Relaxed structures: InGa2AlAs4

A uniaxial stress strained InGa2AlAs4 along [001]. Positive strain is tensile. Indices refer to the conventional cell of the ordered crystal (Cm). The atoms and the rest of the lattice relaxed, so that the only stress is the imposed one.

InGa2AlAs4 (Cm), relaxed in LDA (VASP):
{"group": "Cm", "cell": {"a": 13.414, "b": 4.047, "c": 7.019, "beta": 100.0}, "sites": [["Al", "2a", 0.0026, 0.5, 0.5051], ["As", "2a", 0.0519, 0.5, 0.1826], ["As", "2a", 0.0655, 0, 0.6887], ["As", "2a", 0.314, 0.5, 0.9238], ["As", "2a", 0.3186, 0, 0.4557], ["Ga", "2a", 0.2503, 0, 0.7511], ["Ga", "2a", 0.4981, 0.5, 0.9937], ["In", "2a", 0.2489, 0.5, 0.2493]]}

InGa2AlAs4 (Cm), -1.5% uniaxial strain along [001], relaxed in LDA (VASP):
{"group": "Cm", "cell": {"a": 13.46, "b": 4.068, "c": 6.913, "beta": 100.22}, "sites": [["Al", "2a", 0.0024, 0.5, 0.5059], ["As", "2a", 0.0521, 0.5, 0.1819], ["As", "2a", 0.0659, 0, 0.6878], ["As", "2a", 0.3142, 0.5, 0.9231], ["As", "2a", 0.319, 0, 0.4551], ["Ga", "2a", 0.2501, 0, 0.752], ["Ga", "2a", 0.4978, 0.5, 0.9939], ["In", "2a", 0.2484, 0.5, 0.2502]]}

InGa2AlAs4 (Cm), -0.75% uniaxial strain along [001], relaxed in LDA (VASP):
8
Lattice="1.1663 -2.0279 6.6162 1.1659 2.0292 6.6158 -6.9658 -0.0008 -0.0124" pbc="T T T"
Ga -0.038 -0.001 0.027
As -0.1 0.001 2.459
In -4.64 0 3.317
As -4.651 -0.001 5.917
Al -2.284 0 6.577
As -2.205 0.001 9.006
Ga 0.018 0.001 9.918
As 0.008 0.001 12.359

InGa2AlAs4 (Cm), +0.75% uniaxial strain along [001], relaxed in LDA (VASP):
8
Lattice="1.1622 -2.0178 6.5941 1.1618 2.019 6.5937 -7.0711 -0.0008 0.0105" pbc="T T T"
Ga -0.042 -0.001 0.022
As -0.103 0 2.456
In -4.728 0 3.316
As -4.736 -0.001 5.919
Al -2.347 0 6.564
As -2.262 0.001 8.994
Ga -0.02 0.001 9.888
As -0.027 0.001 12.329

InGa2AlAs4 (Cm), +1.5% uniaxial strain along [001], relaxed in LDA (VASP):
8
Lattice="1.1608 -2.0132 6.5829 1.1604 2.0144 6.5825 -7.1237 -0.0008 0.0215" pbc="T T T"
Ga -0.044 -0.001 0.02
As -0.105 0 2.454
In -4.771 0 3.315
As -4.778 -0.001 5.919
Al -2.377 0 6.556
As -2.29 0.001 8.987
Ga -0.038 0.001 9.873
As -0.044 0 12.314

InGa2AlAs4 (Cm), +1.5% uniaxial strain along [001], other dimensions held, relaxed in LDA (VASP):
8
Lattice="1.1862 -2.022 6.6065 1.1855 2.0236 6.6063 -7.1237 -0.0003 -0.0057" pbc="T T T"
Ga -0.044 -0.001 0.021
As -0.095 0.001 2.461
In -4.759 0.001 3.306
As -4.756 0 5.916
Al -2.352 0 6.568
As -2.255 0.002 9.005
Ga -0.001 0.001 9.902
As 0.003 0.001 12.35
